Relaxed structures from a DFT study of C on O's site in Cu2O (Pn-3m)

They can include metastable forms and reference structures, such as a clean host or a free molecule. Learned potentials proposed many of the starting structures, and made any amorphous part.

A periodic cell (1 C, 36 Cu and 17 O atoms, charge +2), relaxed in DD-RSH-CAM:
54
Lattice="0 -4.2466 -8.4931 -8.4931 0 4.2466 -4.2466 8.4931 0" pbc="T T T"
O -3.255 1.059 -7.454
O -0.573 -2.932 -7.201
Cu -4.228 -2.278 -6.502
Cu -6.762 4.357 -6.518
Cu -6.348 -0.069 -6.36
Cu -4.305 2.199 -6.449
Cu -2.23 0.048 -6.3
O -5.409 3.297 -5.477
O -5.339 -1.194 -5.285
O -9.557 3.082 -5.327
O -1.18 -0.862 -5.102
Cu -4.256 4.224 -4.379
Cu -4.306 -0.045 -4.261
Cu -2.163 2.146 -4.28
Cu -6.372 2.166 -4.335
Cu -8.532 4.212 -4.296
Cu -6.635 -2.116 -4.217
Cu -2.251 -2.077 -4.225
Cu -8.487 -0.05 -4.195
Cu -10.601 2.038 -4.24
C -7.954 -3.193 -3.251
O -7.394 1.059 -3.204
O -3.237 1.064 -3.211
O -7.56 5.303 -3.212
Cu -4.314 6.241 -2.258
Cu -8.509 2.136 -2.156
Cu -6.457 4.241 -2.163
Cu -10.886 4.278 -2.188
Cu -4.359 -2.118 -2.134
Cu -6.353 0.002 -2.126
Cu -2.199 -0.011 -2.124
Cu -4.283 2.105 -2.135
Cu -8.166 -1.653 -1.704
O -9.641 3.226 -1.163
O -5.353 7.337 -1.179
O -5.363 3.176 -1.115
O -5.321 -1.011 -1.004
Cu -8.526 4.213 -0.054
Cu -6.412 6.337 -0.054
Cu -4.28 4.196 -0.029
Cu -10.601 6.321 -0.043
Cu -4.204 0.189 0.14
Cu -2.524 2.021 0.107
Cu -6.352 2.151 0.064
Cu -8.565 0.171 0.196
O -11.64 5.206 0.972
O -7.413 5.23 1.031
O -7.387 1.148 1.232
Cu -10.622 4.153 2.149
Cu -8.47 6.304 2.076
Cu -6.303 0.007 2.161
Cu -8.497 2.151 2.304
O -9.645 3.113 3.358
Cu -12.31 8.063 3.954

A periodic cell (1 C, 36 Cu and 17 O atoms, charge +1, net moment 1 μB), relaxed in DD-RSH-CAM:
54
Lattice="0 -4.2466 -8.4931 -8.4931 0 4.2466 -4.2466 8.4931 0" pbc="T T T"
O -3.26 1.055 -7.456
O -0.519 -2.999 -7.372
Cu -4.157 -2.288 -6.519
Cu -6.693 4.362 -6.526
Cu -6.325 -0.074 -6.36
Cu -4.354 2.164 -6.42
Cu -2.235 0.034 -6.319
O -5.425 3.287 -5.403
O -5.254 -1.166 -5.33
O -9.57 3.097 -5.339
O -1.2 -0.908 -5.142
Cu -4.236 4.262 -4.392
Cu -6.558 -2.058 -4.272
Cu -4.278 -0.025 -4.264
Cu -6.372 2.138 -4.297
Cu -2.159 2.151 -4.285
Cu -8.532 4.223 -4.304
Cu -2.261 -2.091 -4.232
Cu -8.54 -0.023 -4.214
Cu -10.667 2.109 -4.246
C -7.776 -3.104 -3.231
O -7.411 1.049 -3.193
O -3.24 1.096 -3.204
O -7.543 5.292 -3.201
Cu -8.514 2.11 -2.155
Cu -10.878 4.224 -2.189
Cu -4.328 6.252 -2.242
Cu -4.286 -2.099 -2.106
Cu -6.334 -0.015 -2.132
Cu -2.218 -0.005 -2.129
Cu -4.293 2.125 -2.124
Cu -6.453 4.243 -2.137
Cu -8.183 -1.769 -1.708
O -9.605 3.203 -1.152
O -5.427 7.299 -1.188
O -5.376 3.17 -1.086
O -5.248 -0.982 -0.991
Cu -10.592 6.401 -0.05
Cu -8.522 4.199 -0.033
Cu -4.296 4.189 -0.003
Cu -6.434 6.312 -0.023
Cu -2.489 2.009 0.087
Cu -6.382 2.139 0.075
Cu -8.591 0.12 0.162
Cu -4.161 0.191 0.183
O -11.636 5.27 0.958
O -7.43 5.215 1.068
O -7.437 1.119 1.21
Cu -10.645 4.186 2.107
Cu -8.473 6.311 2.098
Cu -6.376 -0.004 2.187
Cu -8.536 2.143 2.284
O -9.688 3.151 3.295
Cu -12.495 8.069 4.093

A periodic cell (1 C, 36 Cu and 17 O atoms), relaxed in DD-RSH-CAM:
54
Lattice="0 -4.2466 -8.4931 -8.4931 0 4.2466 -4.2466 8.4931 0" pbc="T T T"
O -3.196 1.075 -7.474
Cu -4.288 -2.137 -6.351
Cu -2.186 0.03 -6.359
Cu -4.231 2.166 -6.413
Cu -6.297 4.291 -6.375
O -9.5 3.141 -5.356
O -5.421 -1.139 -5.294
O -5.301 3.18 -5.315
O -1.165 -0.99 -5.235
Cu -8.178 -4.153 -4.354
Cu -6.636 -2.217 -4.306
Cu -4.341 -0.059 -4.258
Cu -8.505 -0.009 -4.294
Cu -10.583 2.094 -4.293
Cu -6.369 2.114 -4.274
Cu -2.203 -2.084 -4.189
Cu -2.118 2.04 -4.205
Cu -8.527 4.24 -4.25
Cu -4.251 4.262 -4.246
O -7.426 1.035 -3.229
O -3.245 0.986 -3.202
O -7.518 5.318 -3.162
C -7.424 -3.205 -2.924
Cu -4.268 2.103 -2.165
Cu -4.367 -2.145 -2.118
Cu -6.387 -0.037 -2.149
Cu -2.121 0.012 -2.113
Cu -8.452 2.062 -2.106
Cu -6.399 4.268 -2.143
Cu -4.246 6.417 -2.115
Cu -8.482 -2.024 -2.002
Cu -10.633 4.113 -1.978
O -5.307 3.199 -1.119
O -5.305 -1.021 -1.029
O -9.471 3.069 -0.966
O -5.217 7.544 -1.043
Cu -8.519 0.035 0.022
Cu -4.191 0.026 0.004
Cu -6.341 2.127 -0.04
Cu -2.108 2.137 0.004
Cu -8.426 4.22 0.014
Cu -4.247 4.249 -0.044
Cu -10.615 6.396 0.034
Cu -6.276 6.438 -0.028
O -7.383 1.064 1.038
O -7.339 5.338 0.993
O -3.154 1.097 1.097
O -11.699 5.331 1.084
Cu -6.308 -0.019 2.076
Cu -8.484 2.118 2.082
Cu -10.635 4.248 2.104
Cu -6.359 4.234 2.093
Cu -8.42 6.363 2.065
O -9.572 3.174 3.137

A periodic cell (1 C, 36 Cu and 17 O atoms, charge -2), relaxed in DD-RSH-CAM:
54
Lattice="0 -4.2466 -8.4931 -8.4931 0 4.2466 -4.2466 8.4931 0" pbc="T T T"
Cu -0.007 -4.241 -8.488
O -3.188 1.056 -7.437
Cu -4.237 -2.101 -6.361
Cu -6.354 0.003 -6.375
Cu -2.142 0.011 -6.366
Cu -4.225 2.19 -6.394
Cu -6.332 4.268 -6.363
O -9.517 3.135 -5.352
O -5.279 -1.026 -5.324
O -1.109 -1.013 -5.266
O -5.354 3.14 -5.272
Cu -4.238 4.282 -4.323
Cu -6.368 -2.129 -4.231
Cu -2.133 -2.118 -4.236
Cu -8.492 -0.075 -4.229
Cu -4.248 0.025 -4.242
Cu -10.622 2.145 -4.249
Cu -6.403 2.093 -4.225
Cu -2.12 2.124 -4.233
Cu -8.536 4.245 -4.238
C -7.441 -3.181 -3.163
O -7.439 1.032 -3.171
O -3.194 1.081 -3.174
O -7.416 5.293 -3.19
Cu -8.506 -2.11 -2.108
Cu -6.371 -0.068 -2.127
Cu -2.144 0.003 -2.127
Cu -8.478 2.096 -2.116
Cu -4.246 2.134 -2.113
Cu -10.608 4.239 -2.124
Cu -6.362 4.234 -2.141
Cu -8.507 6.354 -2.134
Cu -4.257 6.379 -2.131
O -5.309 3.19 -1.06
O -5.349 7.409 -1.096
O -5.238 -1.03 -1.023
O -9.516 3.135 -1.039
Cu -8.492 0.015 0.002
Cu -4.223 0.033 0.042
Cu -6.361 2.109 -0.013
Cu -2.079 2.13 0.014
Cu -8.479 4.217 0
Cu -4.231 4.237 -0.003
Cu -10.62 6.37 -0.049
Cu -6.375 6.356 -0.02
O -7.412 1.057 1.047
O -7.412 5.282 1.04
O -3.177 1.094 1.087
O -11.697 5.338 1.052
Cu -10.648 4.277 2.093
Cu -8.465 6.339 2.093
Cu -6.372 -0.003 2.154
Cu -8.467 2.092 2.172
O -9.598 3.212 3.121

A periodic cell (1 C, 36 Cu and 17 O atoms, net moment 2 μB), relaxed in DD-RSH-CAM:
54
Lattice="0 -4.2466 -8.4931 -8.4931 0 4.2466 -4.2466 8.4931 0" pbc="T T T"
O -3.2 1.076 -7.499
Cu -4.24 -2.142 -6.37
Cu -4.228 2.166 -6.445
Cu -6.305 4.266 -6.402
Cu -2.196 0.072 -6.342
O -9.49 3.104 -5.379
O -5.312 -1.108 -5.308
O -5.29 3.172 -5.328
O -1.235 -0.886 -5.118
Cu -4.181 4.255 -4.352
Cu -10.578 2.087 -4.304
Cu -6.354 2.119 -4.264
Cu -8.492 4.19 -4.284
Cu -8.46 -4.193 -4.182
Cu -2.224 -2.093 -4.164
Cu -8.43 -0.061 -4.23
Cu -4.274 -0.011 -4.248
Cu -2.127 2.126 -4.241
Cu -6.453 -2.107 -4.134
O -3.172 1.028 -3.183
O -7.422 1.07 -3.197
O -7.518 5.273 -3.156
C -7.617 -3.018 -3.005
Cu -4.228 2.105 -2.155
Cu -6.384 4.213 -2.159
Cu -8.641 6.305 -2.156
Cu -6.377 -0.014 -2.13
Cu -2.096 -0.006 -2.1
Cu -8.504 2.118 -2.145
Cu -10.702 4.333 -2.114
Cu -4.215 6.346 -2.147
Cu -8.653 -1.96 -1.941
O -5.294 -1.054 -1.055
O -9.573 3.165 -1.097
O -5.299 3.157 -1.115
O -5.242 7.421 -1.087
Cu -4.224 4.213 -0.058
Cu -4.197 -0.007 -0.009
Cu -6.325 2.103 -0.015
Cu -2.05 2.108 0.022
Cu -8.496 4.21 -0.032
Cu -10.62 6.348 -0.029
Cu -6.321 6.365 -0.048
Cu -8.51 0.081 0.09
O -11.667 5.268 1.039
O -7.369 5.259 0.984
O -7.357 1.081 1.106
O -3.151 1.074 1.063
Cu -6.301 -0.037 2.105
Cu -10.591 4.222 2.105
Cu -6.338 4.22 2.108
Cu -8.422 6.301 2.062
Cu -8.421 2.099 2.192
O -9.523 3.185 3.181

A periodic cell (36 Cu and 18 O atoms), relaxed in DD-RSH-CAM:
54
Lattice="0 -4.2466 -8.4931 -8.4931 0 4.2466 -4.2466 8.4931 0" pbc="T T T"
O -3.185 1.11 -7.43
Cu -4.254 -2.123 -6.372
Cu -6.343 0.001 -6.355
Cu -2.126 0.026 -6.393
Cu -4.252 2.165 -6.362
Cu -6.377 4.269 -6.376
O -5.323 -1.094 -5.286
O -1.069 -1.051 -5.347
O -9.543 3.202 -5.327
O -5.317 3.22 -5.297
Cu -2.116 -2.112 -4.271
Cu -8.484 -0.005 -4.258
Cu -4.264 0.011 -4.267
Cu -10.609 2.154 -4.256
Cu -8.473 4.258 -4.261
Cu -6.386 -2.16 -4.229
Cu -6.368 2.134 -4.248
Cu -4.238 4.271 -4.238
O -7.445 -3.229 -3.17
O -7.423 1.058 -3.197
O -3.203 1.108 -3.232
O -7.4 5.311 -3.196
Cu -2.143 0.044 -2.169
Cu -8.502 -2.134 -2.141
Cu -4.225 -2.125 -2.142
Cu -6.36 -0.007 -2.145
Cu -8.469 2.132 -2.134
Cu -4.245 2.157 -2.134
Cu -10.589 4.243 -2.121
Cu -6.348 4.258 -2.118
Cu -4.242 6.401 -2.146
O -5.296 -1.067 -1.089
O -9.506 3.215 -1.068
O -5.327 7.469 -1.115
O -5.295 3.202 -1.042
Cu -8.499 0.005 -0.034
Cu -4.244 0.003 -0.023
Cu -0.014 0.007 -0.024
Cu -6.365 2.133 0.002
Cu -2.123 2.125 -0.019
Cu -10.602 2.163 -0.024
Cu -8.447 4.275 0.003
Cu -4.237 4.278 0.011
Cu -10.598 6.376 -0.011
Cu -6.354 6.402 -0.019
O -7.436 1.059 1.037
O -3.192 1.074 1.043
O -11.658 5.328 1.065
O -7.381 5.332 1.071
Cu -6.366 0.008 2.101
Cu -8.491 2.121 2.103
Cu -10.601 4.257 2.119
Cu -8.468 6.386 2.118
O -9.546 3.183 3.17

A periodic cell (1 C, 36 Cu and 17 O atoms, charge +1, net moment 1 μB), relaxed in DD-RSH-CAM:
54
Lattice="0 -4.2466 -8.4931 -8.4931 0 4.2466 -4.2466 8.4931 0" pbc="T T T"
O -0.54 -3.075 -7.483
O -3.256 1.042 -7.441
Cu -4.18 -2.262 -6.509
Cu -6.695 4.406 -6.49
Cu -4.359 2.152 -6.406
Cu -6.351 -0.068 -6.35
Cu -2.21 0.005 -6.327
O -5.428 3.297 -5.396
O -5.269 -1.145 -5.321
O -9.572 3.116 -5.323
O -1.14 -0.961 -5.189
Cu -4.243 4.282 -4.397
Cu -6.557 -2.053 -4.269
Cu -4.272 -0.017 -4.266
Cu -6.388 2.15 -4.308
Cu -8.523 4.255 -4.298
Cu -2.219 -2.097 -4.239
Cu -8.515 -0.026 -4.215
Cu -10.663 2.113 -4.227
C -7.773 -3.139 -3.28
O -7.42 1.063 -3.205
O -3.228 1.102 -3.211
O -7.537 5.338 -3.188
Cu -8.523 2.121 -2.167
Cu -10.891 4.255 -2.17
Cu -4.325 6.243 -2.229
Cu -4.29 -2.062 -2.088
Cu -6.331 0.018 -2.107
Cu -2.204 -0.009 -2.145
Cu -4.289 2.124 -2.127
Cu -6.457 4.26 -2.129
Cu -8.171 -1.931 -1.719
O -9.611 3.215 -1.164
O -5.427 7.289 -1.189
O -5.381 3.166 -1.091
O -5.246 -0.968 -0.951
Cu -10.641 2.154 -0.046
Cu -8.532 4.208 -0.035
Cu -4.301 4.181 0.007
Cu -6.44 6.304 -0.025
Cu -10.591 6.398 -0.026
Cu -8.559 0.08 0.121
Cu -2.476 2.038 0.127
Cu -6.395 2.134 0.063
Cu -4.171 0.209 0.208
O -11.637 5.254 0.98
O -7.447 5.225 1.074
O -7.455 1.104 1.188
Cu -10.637 4.191 2.125
Cu -8.479 6.32 2.117
Cu -6.386 -0.006 2.18
Cu -8.572 2.14 2.248
O -9.675 3.171 3.309
Cu -12.506 8.057 4.082

A periodic cell (1 C, 36 Cu and 17 O atoms, charge -1, net moment 1 μB), relaxed in DD-RSH-CAM:
54
Lattice="0 -4.2466 -8.4931 -8.4931 0 4.2466 -4.2466 8.4931 0" pbc="T T T"
O -3.247 1.26 -7.389
Cu -4.095 2.722 -6.545
Cu -2.186 0.119 -6.399
Cu -6.441 4.353 -6.349
Cu -4.398 -2.165 -6.239
Cu -6.337 -0.115 -6.211
O -1.125 -0.995 -5.402
O -9.47 3.133 -5.399
O -5.373 3.225 -5.293
O -5.506 -1.294 -5.066
Cu -2.139 -2.098 -4.318
Cu -6.37 2.093 -4.256
Cu -10.575 2.155 -4.291
Cu -8.461 4.203 -4.262
Cu -4.258 4.333 -4.255
Cu -8.493 -0.074 -4.241
Cu -4.397 -0.069 -4.237
Cu -6.578 -2.563 -4.039
O -3.321 1.193 -3.406
O -7.4 0.983 -3.205
O -7.367 5.279 -3.216
C -11.913 4.795 -2.947
Cu -2.29 0.086 -2.365
Cu -4.266 2.197 -2.186
Cu -8.457 6.326 -2.156
Cu -4.304 6.411 -2.238
Cu -8.592 -2.3 -2.093
Cu -6.349 -0.08 -2.13
Cu -8.345 2.089 -2.088
Cu -6.294 4.25 -2.131
Cu -10.461 4.146 -1.999
O -5.509 7.466 -1.355
O -5.23 -1.079 -1.069
O -5.245 3.218 -1.009
O -9.255 3.172 -0.93
Cu -0.178 -0.058 -0.145
Cu -8.505 0.001 -0.083
Cu -6.34 6.41 -0.098
Cu -4.264 0.049 0.01
Cu -6.319 2.103 0.008
Cu -10.534 2.191 -0.033
Cu -2.186 2.173 0.015
Cu -4.229 4.348 0.044
Cu -10.555 6.369 0.007
Cu -8.233 4.262 0.114
O -7.427 1.019 1.012
O -3.303 1.178 1.092
O -11.629 5.338 1.101
O -7.159 5.332 1.148
Cu -6.365 -0.054 2.089
Cu -8.488 2.046 2.13
Cu -10.592 4.264 2.148
Cu -8.338 6.354 2.106
O -9.563 3.145 3.162

A periodic cell (1 C, 36 Cu and 17 O atoms, charge +2), relaxed in r2SCAN:
54
Lattice="0 -4.2466 -8.4931 -8.4931 0 4.2466 -4.2466 8.4931 0" pbc="T T T"
O -3.258 0.991 -7.406
O -0.757 -2.896 -7.175
Cu -4.274 -2.31 -6.524
Cu -4.338 2.192 -6.464
Cu -6.789 4.421 -6.47
Cu -2.179 0.013 -6.266
O -5.476 3.306 -5.496
O -5.373 -1.291 -5.251
O -9.538 3.031 -5.332
O -1.068 -0.937 -5.15
Cu -4.295 4.221 -4.373
Cu -4.303 -0.121 -4.263
Cu -6.439 2.2 -4.343
Cu -2.171 2.17 -4.337
Cu -8.502 4.223 -4.349
Cu -6.755 -2.15 -4.207
Cu -2.209 -2.067 -4.227
Cu -8.522 -0.042 -4.186
Cu -10.6 1.984 -4.223
C -8.068 -3.189 -3.272
O -3.203 1.032 -3.264
O -7.415 1.091 -3.187
O -7.575 5.349 -3.215
Cu -2.12 -0.005 -2.158
Cu -4.253 2.083 -2.161
Cu -8.56 2.205 -2.194
Cu -11.03 4.294 -2.236
Cu -6.475 4.273 -2.159
Cu -4.265 6.273 -2.231
Cu -4.308 -2.024 -2.103
Cu -6.334 0.058 -2.071
Cu -8.028 -1.742 -1.793
O -5.369 3.166 -1.159
O -9.702 3.321 -1.218
O -5.274 7.391 -1.134
O -5.224 -0.916 -0.928
Cu -8.528 4.262 -0.11
Cu -6.346 6.336 -0.051
Cu -4.256 4.105 -0.003
Cu -10.554 6.374 -0.012
Cu -6.335 2.153 0.064
Cu -8.506 0.132 0.155
Cu -4.161 0.254 0.191
Cu -2.539 2.04 0.188
O -11.634 5.207 0.969
O -7.362 5.2 1.01
O -7.393 1.157 1.225
Cu -6.35 4.087 2.124
Cu -8.425 6.292 2.058
Cu -6.297 -0.018 2.152
Cu -10.675 4.113 2.151
Cu -8.53 2.153 2.313
O -9.719 3.095 3.383
Cu -12.231 8.065 4.046

A periodic cell (1 C, 36 Cu and 17 O atoms, charge +1, atomic moments summing to 0.9 μB), relaxed in r2SCAN:
54
Lattice="0 -4.2466 -8.4931 -8.4931 0 4.2466 -4.2466 8.4931 0" pbc="T T T"
O -3.086 1.056 -7.447
Cu -4.249 -2.04 -6.378
Cu -2.049 -0.13 -6.407
Cu -4.188 2.1 -6.37
Cu -6.427 4.26 -6.26
O -1.049 -1.305 -5.361
O -5.326 -0.931 -5.366
O -5.315 3.12 -5.298
O -9.397 3.356 -5.179
Cu -6.819 -1.984 -4.777
Cu -8.075 -3.993 -4.306
Cu -8.509 -0.065 -4.283
Cu -4.207 -0.042 -4.197
Cu -6.43 2.12 -4.184
Cu -10.515 2.211 -4.216
Cu -4.295 4.273 -4.231
Cu -2.137 -2.305 -4.081
Cu -2.113 1.971 -4.107
Cu -8.096 4.433 -4.111
C -6.839 -3.041 -3.16
O -7.422 0.943 -3.157
O -3.204 0.957 -3.01
O -9.852 5.169 -2.946
Cu -6.395 4.531 -2.318
Cu -8.048 6.314 -2.289
Cu -6.287 -0.121 -2.119
Cu -8.513 1.965 -2.055
Cu -4.303 2.145 -2.082
Cu -4.213 6.448 -2.09
Cu -8.116 -2.224 -2.017
Cu -2.038 -0.089 -1.995
Cu -11.058 3.993 -1.737
O -5.087 -1.172 -1.165
O -5.396 3.338 -1.159
O -9.561 3.019 -0.955
O -5.079 7.541 -0.86
Cu -8.493 -0.163 -0.071
Cu -6.388 2.148 -0.12
Cu -4.246 4.315 -0.057
Cu -10.506 6.374 -0.06
Cu -4.161 -0.062 0
Cu -2.168 2.148 -0.007
Cu -8.5 4.208 -0.01
Cu -6.318 6.459 0.001
O -7.393 0.976 0.939
O -11.678 5.388 1.026
O -7.494 5.408 0.984
O -3.19 1.085 1.106
Cu -8.556 2.015 1.99
Cu -6.368 4.393 2.042
Cu -10.637 4.305 2.111
Cu -8.493 6.498 2.126
Cu -6.294 0.047 2.157
O -9.585 3.143 3.099
